Computed properties of ScInAlN3 (P3m1)

The starting structure is that of ScN (Fm-3m), with 1/3 of the Sc replaced by In and 1/3 of the Sc replaced by Al in one ordered arrangement.

The geometry is from PBEsol (Quantum ESPRESSO, 50 Ry cutoff) under symmetry constraints. Single-point runs followed with the hybrid HSE03 (VASP). Values from the machine-learned potential PET-MAD-S 1.6 follow a separate relaxation.

Computing times, on virtual CPUs of a shared server
Method | k-points | One run
PBEsol (Quantum ESPRESSO) | 9×9×3 | 1.7 min on 1 CPU
HSE03 (VASP) | 5×5×2 | not given
PET-MAD-S 1.6 | n/a | under 1 s on 1 CPU
One run is the wall time to compute the 6-atom cell from scratch, at fixed geometry with those k-points, plus any analysis of its bands, orbitals and charges, which differs between methods.

The HSE03 k-mesh misses a band edge, which was reached by a step of 0.51 eV along the PBEsol bands.

The crystal is trigonal (P3m1). Its primitive cell in fractional coordinates:
a, b, c = 3.119, 3.119, 7.6 Å; α, β, γ = 90°, 90°, 120°
N 0.3333 0.6667 0.1802
N 0 0 0.4734
N 0.6667 0.3333 0.8441
Al 0.6667 0.3333 0.3292
Sc 0 0 0.0107
In 0.3333 0.6667 0.6624

Sc has 6 N at 2.20 to 2.21 Å; Al has 6 N at 2.11 to 2.13 Å; In has 6 N at 2.27 to 2.30 Å.

At 0 K, PBEsol finds no imaginary vibration at the zone centre.

Property | PBEsol | HSE03 | PET-MAD-S 1.6
Band gap (eV) | 1.65 | 2.71 | n/a
Formation energy (eV/atom) | −1.009 | n/a | −1.122
Volume per atom (Å³) | 10.67 | n/a | 10.69
Bulk modulus (GPa) | 213 | n/a | 217
Harmonic-mean electron mass (m_e) | 0.529 | n/a | n/a
Shear modulus (GPa) | 127 | n/a | 134
Debye temperature from elasticity (K) | 696 | n/a | 713
Highest TO phonon at Γ (cm⁻¹) | 663 | n/a | 714

In PBEsol the gap is indirect; the valence edge is mainly N p; the conduction edge is mainly Sc d.